Relaxed structures: GeSiC2

In GeSiC2, every Ge atom was replaced by Ti or Hf. Each began in the structure of GeSiC2, and the atoms and the lattice relaxed within its symmetry.

GeSiC2 (P-4m2), relaxed in PBEsol (GPAW):
{"group": "P-4m2", "cell": {"a": 3.165, "c": 4.466}, "sites": [["C", "2g", 0, 0.5, 0.2643], ["Ge", "1b", 0.5, 0.5, 0], ["Si", "1d", 0, 0, 0.5]]}

GeSiC2 (P-4m2), relaxed in AM05 (Quantum ESPRESSO):
{"group": "P-4m2", "cell": {"a": 3.158, "c": 4.455}, "sites": [["C", "2g", 0, 0.5, 0.2632], ["Ge", "1b", 0.5, 0.5, 0], ["Si", "1d", 0, 0, 0.5]]}

TiSiC2 (P-4m2), relaxed in PBEsol (GPAW):
{"group": "P-4m2", "cell": {"a": 3.182, "c": 4.612}, "sites": [["C", "2g", 0, 0.5, 0.27], ["Si", "1d", 0, 0, 0.5], ["Ti", "1b", 0.5, 0.5, 0]]}

TiSiC2 (P-4m2), relaxed in AM05 (Quantum ESPRESSO):
{"group": "P-4m2", "cell": {"a": 3.18, "c": 4.61}, "sites": [["C", "2g", 0, 0.5, 0.2699], ["Si", "1d", 0, 0, 0.5], ["Ti", "1b", 0.5, 0.5, 0]]}

HfSiC2 (P-4m2), relaxed in PBEsol (GPAW):
{"group": "P-4m2", "cell": {"a": 3.292, "c": 4.806}, "sites": [["C", "2g", 0, 0.5, 0.2843], ["Hf", "1b", 0.5, 0.5, 0], ["Si", "1d", 0, 0, 0.5]]}

HfSiC2 (P-4m2), relaxed in AM05 (Quantum ESPRESSO):
{"group": "P-4m2", "cell": {"a": 3.293, "c": 4.804}, "sites": [["C", "2g", 0, 0.5, 0.2848], ["Hf", "1b", 0.5, 0.5, 0], ["Si", "1d", 0, 0, 0.5]]}

HfSiC2 (P-4m2), relaxed in PBE (CP2K):
{"group": "P-4m2", "cell": {"a": 3.301, "c": 4.796}, "sites": [["C", "2g", 0, 0.5, 0.2827], ["Hf", "1b", 0.5, 0.5, 0], ["Si", "1d", 0, 0, 0.5]]}

TiSiC2 (P-4m2), held on the lattice of GeSiC2, relaxed in PBEsol (GPAW):
{"group": "P-4m2", "cell": {"a": 3.165, "c": 4.466}, "sites": [["C", "2g", 0, 0.5, 0.2704], ["Si", "1d", 0, 0, 0.5], ["Ti", "1b", 0.5, 0.5, 0]]}

TiSiC2 (P-4m2), held on the lattice of GeSiC2, relaxed in AM05 (Quantum ESPRESSO):
{"group": "P-4m2", "cell": {"a": 3.158, "c": 4.455}, "sites": [["C", "2g", 0, 0.5, 0.2704], ["Si", "1d", 0, 0, 0.5], ["Ti", "1b", 0.5, 0.5, 0]]}

TiSiC2 (P-4m2), held on the lattice of GeSiC2, relaxed in r2SCAN (VASP):
{"group": "P-4m2", "cell": {"a": 3.156, "c": 4.458}, "sites": [["C", "2g", 0, 0.5, 0.2721], ["Si", "1d", 0, 0, 0.5], ["Ti", "1b", 0.5, 0.5, 0]]}

TiSiC2 (P-4m2), held on the lattice of GeSiC2, relaxed in PBE (CP2K):
{"group": "P-4m2", "cell": {"a": 3.18, "c": 4.489}, "sites": [["C", "2g", 0, 0.5, 0.2714], ["Si", "1d", 0, 0, 0.5], ["Ti", "1b", 0.5, 0.5, 0]]}
